Relaxed structures: CoAuCu2Sn4

Hydrostatic pressure was applied to CoAuCu2Sn4. The atoms and the lattice relaxed at each pressure.

CoAuCu2Sn4 (P3m1), relaxed in revTPSS (VASP):
{"group": "P3m1", "cell": {"a": 4.046, "c": 10.421}, "sites": [["Au", "1a", 0, 0, 0.7532], ["Co", "1a", 0, 0, 0.0085], ["Cu", "1a", 0, 0, 0.2467], ["Cu", "1a", 0, 0, 0.4904], ["Sn", "1b", "1/3", "2/3", 0.1186], ["Sn", "1b", "1/3", "2/3", 0.6081], ["Sn", "1c", "2/3", "1/3", 0.3692], ["Sn", "1c", "2/3", "1/3", 0.9053]]}

CoAuCu2Sn4 (P3m1), relaxed in LDA (SIESTA):
{"group": "P3m1", "cell": {"a": 4.023, "c": 10.358}, "sites": [["Au", "1a", 0, 0, 0.7535], ["Co", "1a", 0, 0, 0.0088], ["Cu", "1a", 0, 0, 0.2467], ["Cu", "1a", 0, 0, 0.4898], ["Sn", "1b", "1/3", "2/3", 0.1195], ["Sn", "1b", "1/3", "2/3", 0.6075], ["Sn", "1c", "2/3", "1/3", 0.3695], ["Sn", "1c", "2/3", "1/3", 0.9047]]}

CoAuCu2Sn4 (P3m1), at 1.5 GPa, relaxed in PBE (VASP):
{"group": "P3m1", "cell": {"a": 4.107, "c": 10.581}, "sites": [["Au", "1a", 0, 0, 0.7539], ["Co", "1a", 0, 0, 0.0084], ["Cu", "1a", 0, 0, 0.2461], ["Cu", "1a", 0, 0, 0.4902], ["Sn", "1b", "1/3", "2/3", 0.1174], ["Sn", "1b", "1/3", "2/3", 0.6091], ["Sn", "1c", "2/3", "1/3", 0.3694], ["Sn", "1c", "2/3", "1/3", 0.9054]]}

CoAuCu2Sn4 (P3m1), at 1.5 GPa, relaxed in LDA (SIESTA):
{"group": "P3m1", "cell": {"a": 4.006, "c": 10.319}, "sites": [["Au", "1a", 0, 0, 0.7533], ["Co", "1a", 0, 0, 0.0088], ["Cu", "1a", 0, 0, 0.247], ["Cu", "1a", 0, 0, 0.49], ["Sn", "1b", "1/3", "2/3", 0.1197], ["Sn", "1b", "1/3", "2/3", 0.6072], ["Sn", "1c", "2/3", "1/3", 0.3694], ["Sn", "1c", "2/3", "1/3", 0.9045]]}

CoAuCu2Sn4 (P3m1), at 3 GPa, relaxed in PBE (VASP):
{"group": "P3m1", "cell": {"a": 4.086, "c": 10.532}, "sites": [["Au", "1a", 0, 0, 0.7536], ["Co", "1a", 0, 0, 0.0085], ["Cu", "1a", 0, 0, 0.2463], ["Cu", "1a", 0, 0, 0.4902], ["Sn", "1b", "1/3", "2/3", 0.118], ["Sn", "1b", "1/3", "2/3", 0.6087], ["Sn", "1c", "2/3", "1/3", 0.3694], ["Sn", "1c", "2/3", "1/3", 0.9052]]}

CoAuCu2Sn4 (P3m1), at 3 GPa, relaxed in LDA (SIESTA):
{"group": "P3m1", "cell": {"a": 3.992, "c": 10.276}, "sites": [["Au", "1a", 0, 0, 0.7531], ["Co", "1a", 0, 0, 0.0088], ["Cu", "1a", 0, 0, 0.2471], ["Cu", "1a", 0, 0, 0.4899], ["Sn", "1b", "1/3", "2/3", 0.1201], ["Sn", "1b", "1/3", "2/3", 0.607], ["Sn", "1c", "2/3", "1/3", 0.3695], ["Sn", "1c", "2/3", "1/3", 0.9045]]}

CoAuCu2Sn4 (P3m1), at 4.5 GPa, relaxed in PBE (VASP):
{"group": "P3m1", "cell": {"a": 4.066, "c": 10.486}, "sites": [["Au", "1a", 0, 0, 0.7534], ["Co", "1a", 0, 0, 0.0085], ["Cu", "1a", 0, 0, 0.2465], ["Cu", "1a", 0, 0, 0.4902], ["Sn", "1b", "1/3", "2/3", 0.1186], ["Sn", "1b", "1/3", "2/3", 0.6083], ["Sn", "1c", "2/3", "1/3", 0.3694], ["Sn", "1c", "2/3", "1/3", 0.905]]}

CoAuCu2Sn4 (P3m1), at 4.5 GPa, relaxed in revTPSS (VASP):
{"group": "P3m1", "cell": {"a": 3.994, "c": 10.304}, "sites": [["Au", "1a", 0, 0, 0.7528], ["Co", "1a", 0, 0, 0.0087], ["Cu", "1a", 0, 0, 0.2472], ["Cu", "1a", 0, 0, 0.4903], ["Sn", "1b", "1/3", "2/3", 0.12], ["Sn", "1b", "1/3", "2/3", 0.6071], ["Sn", "1c", "2/3", "1/3", 0.3691], ["Sn", "1c", "2/3", "1/3", 0.9048]]}

CoAuCu2Sn4 (P3m1), at 4.5 GPa, relaxed in LDA (SIESTA):
{"group": "P3m1", "cell": {"a": 3.978, "c": 10.241}, "sites": [["Au", "1a", 0, 0, 0.7529], ["Co", "1a", 0, 0, 0.0088], ["Cu", "1a", 0, 0, 0.2472], ["Cu", "1a", 0, 0, 0.4898], ["Sn", "1b", "1/3", "2/3", 0.1205], ["Sn", "1b", "1/3", "2/3", 0.6068], ["Sn", "1c", "2/3", "1/3", 0.3696], ["Sn", "1c", "2/3", "1/3", 0.9044]]}
